Relaxed structures: ScB4

Films of ScB4 with (100) faces were cut to different thicknesses. Each has the bulk's composition, and bare surfaces. The in-plane lattice was held at the bulk's, and all atoms relaxed.

The (100) surface of ScB4 (P4/mbm), 3.5 Å film, relaxed in r2SCAN:
10
Lattice="6.9324 0 0 0 3.9042 0 0 0 15.4954" pbc="T T F"
B 3.9 1.952 6.543
Sc 5.46 0 6.75
B 2.287 1.952 7.23
B 0.644 1.952 7.345
B 3.466 0.8 7.748
B 3.466 3.104 7.748
B 6.289 1.952 8.15
B 4.645 1.952 8.266
Sc 1.472 0 8.745
B 3.032 1.952 8.952

The (100) surface of ScB4 (P4/mbm), 3.5 Å film, relaxed in PBEsol:
10
Lattice="6.9069 0 0 0 3.8817 0 0 0 15.4954" pbc="T T F"
B 3.904 1.941 6.56
Sc 5.468 0 6.806
B 2.28 1.941 7.213
B 0.638 1.941 7.327
B 3.453 0.792 7.748
B 3.453 3.089 7.748
B 6.269 1.941 8.168
B 4.627 1.941 8.282
Sc 1.439 0 8.69
B 3.002 1.941 8.936

The (100) surface of ScB4 (P4/mbm), 6.9 Å film, relaxed in r2SCAN:
20
Lattice="6.9324 0 0 0 3.9042 0 0 0 18.9491" pbc="T T F"
B 3.889 1.952 6.486
Sc 5.492 0 6.695
B 2.255 1.952 7.283
B 0.63 1.952 7.358
B 3.46 0.789 7.684
B 3.46 3.115 7.684
B 4.674 1.952 8.085
B 6.301 1.952 8.354
Sc 1.3 0 8.898
B 3.201 1.952 8.939
B 6.667 1.952 10.01
Sc 4.766 0 10.051
B 2.834 1.952 10.595
B 1.207 1.952 10.865
B 6.926 0.789 11.265
B 6.926 3.115 11.265
B 4.096 1.952 11.591
B 5.722 1.952 11.666
Sc 2.026 0 12.254
B 0.423 1.952 12.463

The (100) surface of ScB4 (P4/mbm), 6.9 Å film, relaxed in PBEsol:
20
Lattice="6.9069 0 0 0 3.8817 0 0 0 18.9491" pbc="T T F"
B 3.885 1.941 6.493
Sc 5.484 0 6.736
B 2.246 1.941 7.278
B 0.625 1.941 7.364
B 3.448 0.785 7.688
B 3.448 3.097 7.688
B 4.654 1.941 8.097
B 6.275 1.941 8.361
Sc 1.296 0 8.921
B 3.172 1.941 8.937
Sc 4.75 0 10.028
B 6.625 1.941 10.012
B 2.822 1.941 10.588
B 1.201 1.941 10.852
B 6.902 0.785 11.261
B 6.902 3.097 11.261
B 4.078 1.941 11.585
B 5.7 1.941 11.671
Sc 2.03 0 12.213
B 0.431 1.941 12.456

The (100) surface of ScB4 (P4/mbm), 10.4 Å film, relaxed in r2SCAN:
30
Lattice="6.9324 0 0 0 3.9042 0 0 0 22.4028" pbc="T T F"
B 3.993 1.952 6.493
Sc 5.552 0 6.692
B 2.345 1.952 7.309
B 0.734 1.952 7.369
B 3.547 0.793 7.689
B 3.547 3.111 7.689
B 4.757 1.952 8.106
B 6.394 1.952 8.326
Sc 1.388 0 8.946
B 3.254 1.952 8.961
Sc 4.694 0 10.006
B 6.7 1.952 9.979
B 2.862 1.952 10.598
B 1.234 1.952 10.952
B 0 0.786 11.201
B 0 3.118 11.201
B 5.698 1.952 11.451
B 4.07 1.952 11.805
Sc 2.238 0 12.397
B 0.232 1.952 12.424
B 3.678 1.952 13.442
Sc 5.545 0 13.457
B 0.539 1.952 14.077
B 2.175 1.952 14.297
B 3.385 0.793 14.714
B 3.385 3.111 14.714
B 6.198 1.952 15.034
B 4.587 1.952 15.094
Sc 1.38 0 15.711
B 2.94 1.952 15.91

The (100) surface of ScB4 (P4/mbm), 10.4 Å film, relaxed in PBEsol:
30
Lattice="6.9069 0 0 0 3.8817 0 0 0 22.4028" pbc="T T F"
B 4 1.941 6.514
Sc 5.559 0 6.745
B 2.353 1.941 7.31
B 0.746 1.941 7.379
B 3.549 0.788 7.71
B 3.549 3.093 7.71
B 4.752 1.941 8.134
B 6.383 1.941 8.33
Sc 1.402 0 9.003
B 3.237 1.941 8.972
Sc 4.691 0 10.005
B 6.678 1.941 9.978
B 2.853 1.941 10.602
B 1.234 1.941 10.957
B 0 0.782 11.201
B 0 3.1 11.201
B 5.673 1.941 11.446
B 4.054 1.941 11.801
Sc 2.216 0 12.397
B 0.229 1.941 12.425
Sc 5.505 0 13.4
B 3.669 1.941 13.431
B 0.523 1.941 14.073
B 2.155 1.941 14.269
B 3.358 0.788 14.693
B 3.358 3.093 14.693
B 6.16 1.941 15.024
B 4.554 1.941 15.092
Sc 1.348 0 15.658
B 2.907 1.941 15.889

The (100) surface of ScB4 (P4/mbm), 13.8 Å film, relaxed in r2SCAN:
40
Lattice="6.9324 0 0 0 3.9042 0 0 0 25.8564" pbc="T T F"
B 3.948 1.952 6.486
Sc 5.509 0 6.698
B 2.301 1.952 7.303
B 0.691 1.952 7.374
B 3.502 0.793 7.682
B 3.502 3.111 7.682
B 4.711 1.952 8.101
B 6.346 1.952 8.33
Sc 1.334 0 8.936
B 3.205 1.952 8.951
Sc 4.658 0 10.011
B 6.656 1.952 9.978
B 2.818 1.952 10.583
B 1.199 1.952 10.956
B 6.899 0.787 11.196
B 6.899 3.117 11.196
B 5.661 1.952 11.463
B 4.019 1.952 11.776
Sc 2.182 0 12.439
B 0.216 1.952 12.44
Sc 5.648 0 13.417
B 3.682 1.952 13.416
B 0.553 1.952 14.081
B 2.195 1.952 14.393
B 3.433 0.787 14.66
B 3.433 3.117 14.66
B 4.665 1.952 14.901
B 6.284 1.952 15.274
Sc 1.192 0 15.846
B 3.19 1.952 15.878
Sc 4.8 0 16.92
B 6.671 1.952 16.906
B 2.88 1.952 17.527
B 1.245 1.952 17.755
B 0.036 0.793 18.174
B 0.036 3.111 18.174
B 4.157 1.952 18.483
B 5.767 1.952 18.554
Sc 2.043 0 19.159
B 0.482 1.952 19.37

The (100) surface of ScB4 (P4/mbm), 13.8 Å film, relaxed in PBEsol:
40
Lattice="6.9069 0 0 0 3.8817 0 0 0 25.8564" pbc="T T F"
B 3.952 1.941 6.513
Sc 5.511 0 6.758
B 2.302 1.941 7.308
B 0.695 1.941 7.389
B 3.498 0.788 7.707
B 3.498 3.093 7.707
B 4.7 1.941 8.135
B 6.331 1.941 8.344
Sc 1.336 0 8.992
B 3.18 1.941 8.965
Sc 4.645 0 10.02
B 6.626 1.941 9.988
B 2.8 1.941 10.59
B 1.19 1.941 10.966
B 6.865 0.783 11.208
B 6.865 3.099 11.208
B 5.628 1.941 11.468
B 3.993 1.941 11.774
B 0.208 1.941 12.45
Sc 2.154 0 12.454
Sc 5.607 0 13.403
B 3.661 1.941 13.407
B 0.539 1.941 14.082
B 2.174 1.941 14.388
B 3.412 0.783 14.649
B 3.412 3.099 14.649
B 4.643 1.941 14.89
B 6.253 1.941 15.266
Sc 1.192 0 15.837
B 3.172 1.941 15.869
Sc 4.789 0 16.864
B 6.634 1.941 16.891
B 2.877 1.941 17.512
B 1.246 1.941 17.721
B 0.044 0.788 18.15
B 0.044 3.093 18.15
B 4.149 1.941 18.467
B 5.756 1.941 18.548
Sc 2.057 0 19.098
B 0.498 1.941 19.344
